Computed properties of Ta2Cr2TiC5 (I4/mmm)

Ta2Cr2TiC5 was modelled from Ta2W2TiC5 (I4/mmm; itself made from TaC by substitution) by replacing W by Cr.

Method
The geometry is from r2SCAN (VASP, 520 eV cutoff) under symmetry constraints. Values from PBEsol (VASP) and the machine-learned potential SevenNet-l3i5 follow a separate relaxation.

Computing times, on virtual CPUs of a shared Intel Xeon server
Method | k-points | One run
r2SCAN (VASP) | 9×9×9 | 5.3 min on 4 CPUs
PBEsol (VASP) | 9×9×9 | 5.4 min on 2 CPUs
LAK (VASP) | 9×9×9 | 23 min on 2 CPUs
SevenNet-l3i5 | n/a | 1 s on 1 CPU
One run is the wall time to compute the 10-atom cell from scratch, at fixed geometry with those k-points, plus any analysis of its bands, orbitals and charges, which differs between methods.

r2SCAN tends to overstate a metal's moments. The formation energy's elemental references include diamond-cubic C. The density of states is a broadened average over interpolated bands, and can be 20% or more from the value at the Fermi level itself. The spins were started parallel, and another order may lie lower.

Properties
Property | r2SCAN | PBEsol | SevenNet-l3i5
Formation energy (eV/atom) | −0.454 | −0.345 | −0.315
Spin moment per atom (μB) | 0.49 | 0.34 | n/a
Volume per atom (Å³) | 10.36 | 9.94 | 10.15
Bulk modulus (GPa) | n/a | n/a | 265
Density of states at E_F (states/eV per atom) | 0.37 | 0.54 | n/a

It has no band gap in r2SCAN.

Stability
At 0 K, SevenNet-l3i5 finds it unstable, with imaginary vibration in a supercell of 40 atoms (down to 142i cm⁻¹).

Structure
Tetragonal, I4/mmm (No. 139), with a = 3.087 Å, c = 21.744 Å
C 4e (0, 0, 0.1972), 4e (0, 0, 0.4024), 2a (0, 0, 0)
Ti 2b (0, 0, 1/2)
Ta 4e (0, 0, 0.3073)
Cr 4e (0, 0, 0.0955)